Relaxed structures: PtSi

The crystal structure of PtSi was changed from Pnma to wurtzite, CsCl type or NiAs type. The composition was held, and the atoms and the lattice relaxed within each structure's symmetry.

PtSi (P63mc), unstable to distortion according to a learned potential, relaxed in PBEsol (VASP):
{"group": "P6_3mc", "cell": {"a": 3.524, "c": 6.998}, "sites": [["Pt", "2b", "1/3", "2/3", 0.0179], ["Si", "2b", "1/3", "2/3", 0.3581]]}
